Relaxed structures: SrC2

In SrC2, every Sr atom was replaced by Mg or Ba. Each began in the structure of SrC2, and the atoms and the lattice relaxed within its symmetry.

SrC2 (I4/mmm), relaxed in rSCAN (VASP):
{"group": "I4/mmm", "cell": {"a": 4.097, "c": 6.797}, "sites": [["C", "4e", 0, 0, 0.4079], ["Sr", "2a", 0, 0, 0]]}

MgC2 (I4/mmm), relaxed in rSCAN (VASP):
{"group": "I4/mmm", "cell": {"a": 3.601, "c": 5.612}, "sites": [["C", "4e", 0, 0, 0.3887], ["Mg", "2a", 0, 0, 0]]}

MgC2 (I4/mmm), relaxed in PBE (CP2K):
{"group": "I4/mmm", "cell": {"a": 3.737, "c": 5.611}, "sites": [["C", "4e", 0, 0, 0.3878], ["Mg", "2a", 0, 0, 0]]}

BaC2 (I4/mmm), unstable to distortion according to a learned potential, relaxed in PBEsol (VASP):
{"group": "I4/mmm", "cell": {"a": 4.314, "c": 7.17}, "sites": [["Ba", "2a", 0, 0, 0], ["C", "4e", 0, 0, 0.4119]]}

BaC2 (I4/mmm), unstable to distortion according to a learned potential, relaxed in rSCAN (VASP):
{"group": "I4/mmm", "cell": {"a": 4.371, "c": 7.229}, "sites": [["Ba", "2a", 0, 0, 0], ["C", "4e", 0, 0, 0.4132]]}

BaC2 (I4/mmm), held on the lattice of SrC2, relaxed in PBEsol (VASP):
{"group": "I4/mmm", "cell": {"a": 4.056, "c": 6.753}, "sites": [["Ba", "2a", 0, 0, 0], ["C", "4e", 0, 0, 0.4073]]}

BaC2 (I4/mmm), held on the lattice of SrC2, relaxed in rSCAN (VASP):
{"group": "I4/mmm", "cell": {"a": 4.097, "c": 6.797}, "sites": [["Ba", "2a", 0, 0, 0], ["C", "4e", 0, 0, 0.4086]]}
